Relaxed structures: HgZnS2

In HgZnS2, every Hg atom was replaced by Be, Cd or Pb. Each began in the structure of HgZnS2, and the atoms and the lattice relaxed within its symmetry.

HgZnS2 (Pmn21), relaxed in optPBE-vdW (VASP):
{"group": "Pmn2_1", "cell": {"a": 4.024, "b": 8.162, "c": 5.75}, "sites": [["Hg", "2a", 0, 0.1399, 0.0017], ["S", "2a", 0, 0.3959, 0.2685], ["S", "2a", 0, 0.8598, 0.2147], ["Zn", "2a", 0, 0.6158, 0.9956]]}

HgZnS2 (Pmn21), relaxed in LDA (GPAW):
{"group": "Pmn2_1", "cell": {"a": 3.886, "b": 7.88, "c": 5.56}, "sites": [["Hg", "2a", 0, 0.1403, 0.0021], ["S", "2a", 0, 0.3961, 0.2686], ["S", "2a", 0, 0.8602, 0.2146], ["Zn", "2a", 0, 0.616, 0.9952]]}

HgZnS2 (Pmn21), relaxed in r2SCAN+SOC (our DFT code):
{"group": "Pmn2_1", "cell": {"a": 3.956, "b": 8.011, "c": 5.647}, "sites": [["Hg", "2a", 0, 0.14, 0.0016], ["S", "2a", 0, 0.395, 0.2671], ["S", "2a", 0, 0.8614, 0.2163], ["Zn", "2a", 0, 0.6171, 0.9955]]}

CdZnS2 (Pmn21), relaxed in HSE06 (our DFT code):
{"group": "Pmn2_1", "cell": {"a": 3.978, "b": 8.032, "c": 5.646}, "sites": [["Cd", "2a", 0, 0.1359, 0.9971], ["S", "2a", 0, 0.3904, 0.2649], ["S", "2a", 0, 0.8621, 0.2213], ["Zn", "2a", 0, 0.6162, 0.9972]]}

CdZnS2 (Pmn21), relaxed in PBEsol (our DFT code):
{"group": "Pmn2_1", "cell": {"a": 3.927, "b": 7.943, "c": 5.583}, "sites": [["Cd", "2a", 0, 0.1365, 0.9982], ["S", "2a", 0, 0.3914, 0.2658], ["S", "2a", 0, 0.8614, 0.2199], ["Zn", "2a", 0, 0.6158, 0.9966]]}

CdZnS2 (Pmn21), relaxed in LDA (GPAW):
{"group": "Pmn2_1", "cell": {"a": 3.873, "b": 7.839, "c": 5.512}, "sites": [["Cd", "2a", 0, 0.1365, 0.9989], ["S", "2a", 0, 0.3917, 0.2659], ["S", "2a", 0, 0.8611, 0.2196], ["Zn", "2a", 0, 0.6157, 0.9961]]}

CdZnS2 (Pmn21), relaxed in r2SCAN+SOC (our DFT code):
{"group": "Pmn2_1", "cell": {"a": 3.954, "b": 8.011, "c": 5.62}, "sites": [["Cd", "2a", 0, 0.137, 0.9983], ["S", "2a", 0, 0.392, 0.2662], ["S", "2a", 0, 0.8612, 0.2189], ["Zn", "2a", 0, 0.6157, 0.9972]]}

PbZnS2 (Pmn21), relaxed in HSE06 (our DFT code):
{"group": "Pmn2_1", "cell": {"a": 3.95, "b": 10.281, "c": 5.14}, "sites": [["Pb", "2a", 0, 0.1626, 0.042], ["S", "2a", 0, 0.408, 0.2458], ["S", "2a", 0, 0.8045, 0.1931], ["Zn", "2a", 0, 0.5982, 0.9996]]}

PbZnS2 (Pmn21), relaxed in optPBE-vdW (VASP):
{"group": "Pmn2_1", "cell": {"a": 4.026, "b": 10.214, "c": 5.007}, "sites": [["Pb", "2a", 0, 0.1519, 0.0522], ["S", "2a", 0, 0.4069, 0.247], ["S", "2a", 0, 0.8194, 0.1786], ["Zn", "2a", 0, 0.603, 0.0027]]}

PbZnS2 (Pmn21), relaxed in LDA (GPAW):
{"group": "Pmn2_1", "cell": {"a": 3.901, "b": 9.931, "c": 4.713}, "sites": [["Pb", "2a", 0, 0.1475, 0.065], ["S", "2a", 0, 0.4064, 0.2419], ["S", "2a", 0, 0.8218, 0.1729], ["Zn", "2a", 0, 0.6049, 0.0006]]}

PbZnS2 (Pmn21), relaxed in r2SCAN+SOC (our DFT code):
{"group": "Pmn2_1", "cell": {"a": 3.92, "b": 10.217, "c": 5.102}, "sites": [["Pb", "2a", 0, 0.1597, 0.0444], ["S", "2a", 0, 0.4079, 0.2457], ["S", "2a", 0, 0.8047, 0.1908], ["Zn", "2a", 0, 0.5981, 0.9997]]}

CdZnS2 (Pmn21), held on the lattice of HgZnS2, relaxed in HSE06 (our DFT code):
{"group": "Pmn2_1", "cell": {"a": 3.987, "b": 8.038, "c": 5.672}, "sites": [["Cd", "2a", 0, 0.1359, 0.9967], ["S", "2a", 0, 0.3903, 0.2649], ["S", "2a", 0, 0.8621, 0.2216], ["Zn", "2a", 0, 0.6162, 0.9973]]}

CdZnS2 (Pmn21), held on the lattice of HgZnS2, relaxed in PBEsol (our DFT code):
{"group": "Pmn2_1", "cell": {"a": 3.937, "b": 7.958, "c": 5.617}, "sites": [["Cd", "2a", 0, 0.1364, 0.9977], ["S", "2a", 0, 0.3912, 0.2657], ["S", "2a", 0, 0.8614, 0.2202], ["Zn", "2a", 0, 0.6158, 0.9969]]}

CdZnS2 (Pmn21), held on the lattice of HgZnS2, relaxed in r2SCAN (our DFT code):
{"group": "Pmn2_1", "cell": {"a": 3.959, "b": 8.033, "c": 5.658}, "sites": [["Cd", "2a", 0, 0.1369, 0.9981], ["S", "2a", 0, 0.3919, 0.266], ["S", "2a", 0, 0.8611, 0.2189], ["Zn", "2a", 0, 0.6157, 0.9975]]}

CdZnS2 (Pmn21), held on the lattice of HgZnS2, relaxed in LDA (GPAW):
{"group": "Pmn2_1", "cell": {"a": 3.887, "b": 7.88, "c": 5.56}, "sites": [["Cd", "2a", 0, 0.1362, 0.9986], ["S", "2a", 0, 0.3914, 0.2654], ["S", "2a", 0, 0.8611, 0.2199], ["Zn", "2a", 0, 0.6157, 0.9967]]}

CdZnS2 (Pmn21), held on the lattice of HgZnS2, relaxed in r2SCAN+SOC (our DFT code):
{"group": "Pmn2_1", "cell": {"a": 3.956, "b": 8.011, "c": 5.648}, "sites": [["Cd", "2a", 0, 0.137, 0.998], ["S", "2a", 0, 0.3919, 0.2662], ["S", "2a", 0, 0.8612, 0.2191], ["Zn", "2a", 0, 0.6157, 0.9973]]}
